Relaxed structures: BiTe

Shear strain was applied to BiTe between [0001] and [1-100]. The strain is the decrease of the right angle between them, in hundredths of a radian. Only the atoms relaxed in the strained cells.

BiTe (P-3m1), relaxed in PBE+D4 (VASP):
{"group": "P-3m1", "cell": {"a": 4.423, "c": 23.838}, "sites": [["Bi", "2c", 0, 0, 0.1242], ["Bi", "2d", "1/3", "2/3", 0.2915], ["Bi", "2d", "1/3", "2/3", 0.5354], ["Te", "2c", 0, 0, 0.3641], ["Te", "2d", "1/3", "2/3", 0.0525], ["Te", "2d", "1/3", "2/3", 0.7915]]}

BiTe (P-3m1), +1.5% shear strain between [0001] and [1-100], relaxed in PBE+D3(BJ) (GPAW):
{"group": "C2/m", "cell": {"a": 7.652, "b": 4.418, "c": 23.783, "beta": 90.86}, "sites": [["Bi", "4i", 0.0013, 0, 0.876], ["Bi", "4i", 0.1677, 0.5, 0.2914], ["Bi", "4i", 0.1681, 0.5, 0.5355], ["Te", "4i", 0.0035, 0, 0.364], ["Te", "4i", 0.1631, 0.5, 0.0522], ["Te", "4i", 0.1669, 0.5, 0.7917]]}

BiTe (P-3m1), +1.5% shear strain between [0001] and [1-100], relaxed in PBE+D4 (VASP):
{"group": "C2/m", "cell": {"a": 7.661, "b": 4.423, "c": 23.832, "beta": 90.86}, "sites": [["Bi", "4i", 0.0012, 0, 0.8757], ["Bi", "4i", 0.1678, 0.5, 0.2915], ["Bi", "4i", 0.1681, 0.5, 0.5355], ["Te", "4i", 0.0037, 0, 0.3641], ["Te", "4i", 0.1631, 0.5, 0.0525], ["Te", "4i", 0.1668, 0.5, 0.7915]]}

BiTe (P-3m1), +3% shear strain between [0001] and [1-100], relaxed in PBE+D3(BJ) (GPAW):
{"group": "C2/m", "cell": {"a": 7.653, "b": 4.418, "c": 23.785, "beta": 91.72}, "sites": [["Bi", "4i", 0.0025, 0, 0.8759], ["Bi", "4i", 0.1688, 0.5, 0.2915], ["Bi", "4i", 0.1694, 0.5, 0.5354], ["Te", "4i", 0.007, 0, 0.364], ["Te", "4i", 0.1597, 0.5, 0.0524], ["Te", "4i", 0.1669, 0.5, 0.7916]]}

BiTe (P-3m1), +3% shear strain between [0001] and [1-100], relaxed in PBE+D4 (VASP):
{"group": "C2/m", "cell": {"a": 7.662, "b": 4.423, "c": 23.834, "beta": 91.72}, "sites": [["Bi", "4i", 0.0024, 0, 0.8756], ["Bi", "4i", 0.169, 0.5, 0.2915], ["Bi", "4i", 0.1694, 0.5, 0.5354], ["Te", "4i", 0.0072, 0, 0.364], ["Te", "4i", 0.1597, 0.5, 0.0527], ["Te", "4i", 0.1668, 0.5, 0.7915]]}

BiTe (P-3m1), +4.5% shear strain between [0001] and [1-100], relaxed in PBE+D3(BJ) (GPAW):
{"group": "C2/m", "cell": {"a": 7.654, "b": 4.418, "c": 23.788, "beta": 92.58}, "sites": [["Bi", "4i", 0.0039, 0, 0.8757], ["Bi", "4i", 0.1698, 0.5, 0.2913], ["Bi", "4i", 0.1707, 0.5, 0.5353], ["Te", "4i", 0.0104, 0, 0.3637], ["Te", "4i", 0.1562, 0.5, 0.0527], ["Te", "4i", 0.1671, 0.5, 0.7916]]}

BiTe (P-3m1), +4.5% shear strain between [0001] and [1-100], relaxed in PBE+D4 (VASP):
{"group": "C2/m", "cell": {"a": 7.663, "b": 4.423, "c": 23.837, "beta": 92.58}, "sites": [["Bi", "4i", 0.0038, 0, 0.8754], ["Bi", "4i", 0.17, 0.5, 0.2914], ["Bi", "4i", 0.1707, 0.5, 0.5353], ["Te", "4i", 0.0106, 0, 0.3638], ["Te", "4i", 0.1561, 0.5, 0.053], ["Te", "4i", 0.167, 0.5, 0.7914]]}
